Relaxed structures: LaPd2Sb2

Superlattices of LaPd2Sb2 and LaPd2Ga2 were built with (110) interfaces. Each has n planes of Sb and then n of Ga, and n was varied. Indices refer to the conventional cell of the ordered crystal (P4/nmm). Each stands free: its atoms and lattice relaxed, so the two kinds of layer share one in-plane lattice. The two pure crystals are given unstrained, in the same structure.

LaPd2Sb2 (P4/nmm), relaxed in PBE (GPAW):
{"group": "P4/nmm", "origin": 2, "cell": {"a": 4.693, "c": 10.565}, "sites": [["La", "2c", 0.25, 0.25, 0.2412], ["Pd", "2a", 0.25, 0.75, 0], ["Pd", "2c", 0.25, 0.25, 0.6251], ["Sb", "2b", 0.25, 0.75, 0.5], ["Sb", "2c", 0.25, 0.25, 0.8725]]}

LaPd2Sb2 (P4/nmm), relaxed in optB88-vdW (CP2K):
{"group": "P4/nmm", "origin": 2, "cell": {"a": 4.755, "c": 10.612}, "sites": [["La", "2c", 0.25, 0.25, 0.2378], ["Pd", "2a", 0.25, 0.75, 0], ["Pd", "2c", 0.25, 0.25, 0.625], ["Sb", "2b", 0.25, 0.75, 0.5], ["Sb", "2c", 0.25, 0.25, 0.8724]]}

LaPd2GaSb (P4/nmm), 1 + 1 superlattice, relaxed in optB88-vdW (CP2K):
{"group": "P4/nmm", "origin": 2, "cell": {"a": 4.584, "c": 10.431}, "sites": [["Ga", "2b", 0.25, 0.75, 0.5], ["La", "2c", 0.25, 0.25, 0.7528], ["Pd", "2a", 0.25, 0.75, 0], ["Pd", "2c", 0.25, 0.25, 0.3955], ["Sb", "2c", 0.25, 0.25, 0.1438]]}

LaPd2GaSb (Pma2), 2 + 2 superlattice, relaxed in optB88-vdW (CP2K):
{"group": "Pma2", "cell": {"a": 6.634, "b": 10.185, "c": 6.542}, "sites": [["Ga", "2b", 0, 0.5, 0.9907], ["Ga", "2c", 0.25, 0.1229, 0.7511], ["La", "2c", 0.25, 0.245, 0.2466], ["La", "2c", 0.25, 0.7618, 0.7496], ["Pd", "2a", 0, 0, 0.5234], ["Pd", "2a", 0, 0, 0.9805], ["Pd", "2c", 0.25, 0.3666, 0.7774], ["Pd", "2c", 0.25, 0.6107, 0.2209], ["Sb", "2b", 0, 0.5, 0.509], ["Sb", "2c", 0.25, 0.8708, 0.2508]]}

LaPd2Ga2 (P4/nmm), relaxed in PBE (GPAW):
{"group": "P4/nmm", "origin": 2, "cell": {"a": 4.435, "c": 10.18}, "sites": [["Ga", "2b", 0.25, 0.75, 0.5], ["Ga", "2c", 0.25, 0.25, 0.8752], ["La", "2c", 0.25, 0.25, 0.2527], ["Pd", "2a", 0.25, 0.75, 0], ["Pd", "2c", 0.25, 0.25, 0.6283]]}

LaPd2Ga2 (P4/nmm), relaxed in optB88-vdW (CP2K):
{"group": "P4/nmm", "origin": 2, "cell": {"a": 4.476, "c": 10.069}, "sites": [["Ga", "2b", 0.25, 0.75, 0.5], ["Ga", "2c", 0.25, 0.25, 0.8754], ["La", "2c", 0.25, 0.25, 0.2507], ["Pd", "2a", 0.25, 0.75, 0], ["Pd", "2c", 0.25, 0.25, 0.6269]]}
